Relaxed structures: BaS3

Films of BaS3 were cut with (010) or (100) faces. Each has the bulk's composition, and bare surfaces. The in-plane lattice was held at the bulk's, and all atoms relaxed.

BaS3 (Aea2), relaxed in LDA (GPAW):
{"group": "Aea2", "cell": {"a": 6.748, "b": 8.542, "c": 7.244}, "sites": [["Ba", "4a", 0, 0, 0.0053], ["S", "4a", 0, 0, 0.4711], ["S", "8b", 0.1271, 0.1673, 0.6412]]}

BaS3 (Aea2), relaxed in r2SCAN+D4 (our DFT code):
{"group": "Aea2", "cell": {"a": 6.987, "b": 8.616, "c": 7.46}, "sites": [["Ba", "4a", 0, 0, 0.0044], ["S", "4a", 0, 0, 0.4747], ["S", "8b", 0.1286, 0.1636, 0.6399]]}

BaS3 (Aea2), relaxed in PBEsol+D3 (SIESTA):
{"group": "Aea2", "cell": {"a": 6.803, "b": 8.586, "c": 7.262}, "sites": [["Ba", "4a", 0, 0, 0.0041], ["S", "4a", 0, 0, 0.4705], ["S", "8b", 0.1303, 0.1686, 0.6421]]}

The (010) surface of BaS3 (Aea2), 8.6 Å film, relaxed in HSE06 (our DFT code):
16
Lattice="7.6232 0 0 0 7.0924 0 0 0 20.1173" pbc="T T F"
S 4.915 4.469 6.507
S 1.103 6.17 6.507
S 3.655 3.554 7.855
S 7.467 7.085 7.855
Ba 7.612 3.669 7.997
Ba 3.8 6.969 7.997
S 1.038 0.969 9.252
S 4.849 2.577 9.252
S 1.038 4.515 10.865
S 4.849 6.123 10.865
Ba 7.612 0.123 12.121
Ba 3.8 3.423 12.121
S 3.655 0.008 12.263
S 7.467 3.539 12.263
S 4.915 0.923 13.61
S 1.103 2.623 13.61

The (010) surface of BaS3 (Aea2), 8.6 Å film, relaxed in PBEsol (our DFT code):
16
Lattice="7.3875 0 0 0 6.8435 0 0 0 20.1173" pbc="T T F"
S 4.734 4.273 6.48
S 1.04 5.993 6.48
S 3.509 3.461 7.93
S 7.202 6.804 7.93
Ba 0.017 3.477 7.958
Ba 3.711 6.789 7.958
S 1.04 0.903 9.343
S 4.733 2.519 9.343
S 1.04 4.325 10.774
S 4.733 5.941 10.774
S 3.509 0.04 12.187
Ba 0.017 0.055 12.159
Ba 3.711 3.367 12.159
S 7.202 3.382 12.187
S 4.734 0.851 13.637
S 1.04 2.571 13.637

The (010) surface of BaS3 (Aea2), 8.6 Å film, relaxed in r2SCAN (our DFT code):
16
Lattice="7.5304 0 0 0 7.0443 0 0 0 20.1173" pbc="T T F"
S 4.829 4.403 6.468
S 1.064 6.163 6.468
S 3.593 3.544 7.881
S 7.358 7.022 7.881
Ba 0.018 3.604 7.953
Ba 3.783 6.963 7.953
S 1.039 0.938 9.293
S 4.804 2.584 9.293
S 1.039 4.46 10.824
S 4.804 6.106 10.824
S 3.593 0.022 12.236
Ba 0.018 0.082 12.164
Ba 3.783 3.441 12.164
S 7.358 3.5 12.236
S 4.829 0.881 13.649
S 1.064 2.641 13.649

The (010) surface of BaS3 (Aea2), 8.6 Å film, relaxed in r2SCAN+D4 (our DFT code):
16
Lattice="7.4601 0 0 0 6.9855 0 0 0 20.1173" pbc="T T F"
S 4.772 4.344 6.462
S 1.042 6.134 6.462
S 3.549 3.523 7.907
Ba 0.032 3.551 7.934
Ba 3.762 6.927 7.934
S 7.279 6.955 7.907
S 1.038 0.917 9.318
S 4.768 2.576 9.318
S 1.038 4.409 10.8
S 4.768 6.069 10.8
S 3.549 0.03 12.21
Ba 0.032 0.058 12.184
Ba 3.762 3.434 12.184
S 7.279 3.463 12.21
S 4.772 0.852 13.655
S 1.042 2.641 13.655

The (010) surface of BaS3 (Aea2), 8.6 Å film, relaxed in PBEsol+D3 (SIESTA):
16
Lattice="7.262 0 0 0 6.8032 0 0 0 20.1173" pbc="T T F"
S 4.627 4.224 6.45
S 0.996 5.981 6.45
Ba 0.045 3.405 7.908
Ba 3.676 6.8 7.908
S 3.421 3.49 7.993
S 7.052 6.714 7.993
S 1.047 0.881 9.398
S 4.679 2.521 9.398
S 1.047 4.282 10.719
S 4.679 5.922 10.719
S 3.421 0.089 12.124
S 7.052 3.313 12.124
Ba 0.045 0.003 12.21
Ba 3.676 3.399 12.21
S 4.627 0.822 13.667
S 0.996 2.58 13.667

The (100) surface of BaS3 (Aea2), 10.3 Å film, relaxed in LDA (GPAW):
12
Lattice="5.6001 -0.0489 0 -0.8671 5.5328 0 0 0 21.6142" pbc="T T F"
S 0.881 5.371 6.596
Ba 2.354 2.778 7.483
S 4.642 5.252 7.527
S 5.154 1.644 8.237
S 1.979 4.474 9.932
Ba 0.059 0.068 10.807
S 2.257 2.615 10.807
S 4.137 2.612 11.682
S 0.873 5.339 13.377
Ba 2.404 2.734 14.131
S 4.516 5.36 14.087
S 5.184 1.656 15.018

The (100) surface of BaS3 (Aea2), 10.3 Å film, relaxed in r2SCAN+D4 (our DFT code):
12
Lattice="5.6989 0.0086 0 -0.8247 5.639 0 0 0 21.6142" pbc="T T F"
S 0.93 5.509 6.424
Ba 2.402 2.861 7.377
S 4.814 5.431 7.416
S 5.272 1.709 8.158
S 2.073 4.557 9.91
Ba 0.054 0.062 10.807
S 2.334 2.704 10.807
S 4.205 2.717 11.704
S 0.92 5.465 13.456
Ba 2.479 2.795 14.237
S 4.669 5.557 14.199
S 5.314 1.726 15.19

The (100) surface of BaS3 (Aea2), 10.3 Å film, relaxed in PBEsol+D3 (SIESTA):
12
Lattice="5.6223 -0.0561 0 -0.8774 5.5537 0 0 0 21.6142" pbc="T T F"
S 0.859 5.397 6.514
Ba 2.352 2.788 7.43
S 4.632 5.292 7.501
S 5.17 1.688 8.261
S 1.97 4.484 9.896
Ba 0.047 0.054 10.807
S 2.249 2.606 10.807
S 4.148 2.605 11.718
S 0.914 5.361 13.353
S 4.558 5.356 14.113
Ba 2.414 2.734 14.184
S 5.213 1.638 15.1
